Relaxed structures: IrNi4Zn5

Films of IrNi4Zn5 with (110) faces were cut to different thicknesses. Each has the bulk's composition, and bare surfaces. The in-plane lattice was held at the bulk's, and all atoms relaxed.

IrNi4Zn5 (P4/mmm), relaxed in PBEsol (VASP):
{"group": "P4/mmm", "cell": {"a": 2.92, "c": 13.965}, "sites": [["Ir", "1a", 0, 0, 0], ["Ni", "2g", 0, 0, 0.209], ["Ni", "2g", 0, 0, 0.4029], ["Zn", "1d", 0.5, 0.5, 0.5], ["Zn", "2h", 0.5, 0.5, 0.1105], ["Zn", "2h", 0.5, 0.5, 0.3051]]}

The (110) surface of IrNi4Zn5 (P4/mmm), 4.1 Å film, relaxed in PBEsol (VASP):
20
Lattice="13.9652 0 0 0 4.1302 0 0 0 15.0651" pbc="T T F"
Zn 1.48 0 6.16
Zn 12.485 0 6.16
Zn 4.204 0 6.303
Zn 6.983 0 6.268
Zn 9.761 0 6.303
Ir 0 2.065 6.721
Ni 2.8 2.065 6.777
Ni 5.611 2.065 6.793
Ni 8.354 2.065 6.793
Ni 11.165 2.065 6.777
Ir 0 0 8.344
Ni 2.8 0 8.288
Ni 5.611 0 8.272
Ni 8.354 0 8.272
Ni 11.165 0 8.288
Zn 4.204 2.065 8.762
Zn 6.983 2.065 8.797
Zn 9.761 2.065 8.762
Zn 1.48 2.065 8.905
Zn 12.485 2.065 8.905

The (110) surface of IrNi4Zn5 (P4/mmm), 6.2 Å film, relaxed in PBEsol (VASP):
30
Lattice="13.9652 0 0 0 4.1302 0 0 0 17.1302" pbc="T T F"
Zn 1.496 0 6.349
Zn 12.47 0 6.349
Zn 4.237 0 6.438
Zn 6.983 0 6.443
Zn 9.728 0 6.438
Ir 0 2.065 6.581
Ni 2.878 2.065 6.578
Ni 5.603 2.065 6.63
Ni 8.362 2.065 6.63
Ni 11.088 2.065 6.578
Ir 0 0 8.565
Ni 2.883 0 8.565
Ni 5.607 0 8.565
Ni 8.358 0 8.565
Ni 11.082 0 8.565
Zn 1.541 2.065 8.565
Zn 4.218 2.065 8.565
Zn 6.983 2.065 8.565
Zn 9.747 2.065 8.565
Zn 12.425 2.065 8.565
Ir 0 2.065 10.549
Ni 5.603 2.065 10.5
Ni 8.362 2.065 10.5
Ni 2.878 2.065 10.552
Ni 11.088 2.065 10.552
Zn 4.237 0 10.692
Zn 6.983 0 10.687
Zn 9.728 0 10.692
Zn 1.496 0 10.782
Zn 12.47 0 10.782

The (110) surface of IrNi4Zn5 (P4/mmm), 8.3 Å film, relaxed in PBEsol (VASP):
40
Lattice="13.9652 0 0 0 4.1302 0 0 0 19.1953" pbc="T T F"
Zn 1.516 0 6.258
Zn 4.282 0 6.299
Zn 6.983 0 6.301
Zn 9.683 0 6.299
Zn 12.449 0 6.258
Ir 0 2.065 6.668
Ni 2.904 2.065 6.688
Ni 5.63 2.065 6.729
Ni 8.336 2.065 6.729
Ni 11.062 2.065 6.688
Ir 0 0 8.449
Ni 2.919 0 8.361
Ni 5.623 0 8.389
Ni 8.342 0 8.389
Ni 11.046 0 8.361
Zn 1.562 2.065 8.714
Zn 4.251 2.065 8.726
Zn 6.983 2.065 8.74
Zn 9.714 2.065 8.726
Zn 12.404 2.065 8.714
Zn 1.562 0 10.481
Zn 4.251 0 10.469
Zn 6.983 0 10.455
Zn 9.714 0 10.469
Zn 12.404 0 10.481
Ir 0 2.065 10.747
Ni 2.919 2.065 10.834
Ni 5.623 2.065 10.806
Ni 8.342 2.065 10.806
Ni 11.046 2.065 10.834
Ir 0 0 12.527
Ni 2.904 0 12.507
Ni 5.63 0 12.466
Ni 8.336 0 12.466
Ni 11.062 0 12.507
Zn 1.516 2.065 12.937
Zn 4.282 2.065 12.897
Zn 6.983 2.065 12.894
Zn 9.683 2.065 12.897
Zn 12.449 2.065 12.937
